Relaxed structures: Ca3SnO

In Ca3SnO, one O atom in 8 was replaced by C or Br. All runs used one cell of 40 atoms, in which the atoms and the lattice relaxed.

C substituting for O in Ca3SnO (Pm-3m), 1 in 8, spin-polarized, relaxed in r2SCAN:
{"group": "Pm-3m", "cell": {"a": 9.683}, "sites": [["C", "1a", 0, 0, 0], ["Ca", "6e", 0, 0, 0.2497], ["Ca", "6f", 0.2507, 0.5, 0.5], ["Ca", "12h", 0, 0.2498, 0.5], ["O", "1b", 0.5, 0.5, 0.5], ["O", "3c", 0, 0.5, 0.5], ["O", "3d", 0, 0, 0.5], ["Sn", "8g", 0.2524, 0.2524, 0.2524]]}

C substituting for O in Ca3SnO (Pm-3m), 1 in 8, spin-polarized, relaxed in PBEsol:
{"group": "Pm-3m", "cell": {"a": 9.598}, "sites": [["C", "1a", 0, 0, 0], ["Ca", "6e", 0, 0, 0.2493], ["Ca", "6f", 0.2507, 0.5, 0.5], ["Ca", "12h", 0, 0.2497, 0.5], ["O", "1b", 0.5, 0.5, 0.5], ["O", "3c", 0, 0.5, 0.5], ["O", "3d", 0, 0, 0.5], ["Sn", "8g", 0.2524, 0.2524, 0.2524]]}

Br substituting for O in Ca3SnO (Pm-3m), 1 in 8, relaxed in r2SCAN:
{"group": "Pm-3m", "cell": {"a": 9.791}, "sites": [["Br", "1a", 0, 0, 0], ["Ca", "6e", 0, 0, 0.276], ["Ca", "6f", 0.2525, 0.5, 0.5], ["Ca", "12h", 0, 0.2556, 0.5], ["O", "1b", 0.5, 0.5, 0.5], ["O", "3c", 0, 0.5, 0.5], ["O", "3d", 0, 0, 0.5], ["Sn", "8g", 0.2502, 0.2502, 0.2502]]}

Br substituting for O in Ca3SnO (Pm-3m), 1 in 8, relaxed in PBEsol:
{"group": "Pm-3m", "cell": {"a": 9.704}, "sites": [["Br", "1a", 0, 0, 0], ["Ca", "6e", 0, 0, 0.2755], ["Ca", "6f", 0.2523, 0.5, 0.5], ["Ca", "12h", 0, 0.2554, 0.5], ["O", "1b", 0.5, 0.5, 0.5], ["O", "3c", 0, 0.5, 0.5], ["O", "3d", 0, 0, 0.5], ["Sn", "8g", 0.25, 0.25, 0.25]]}
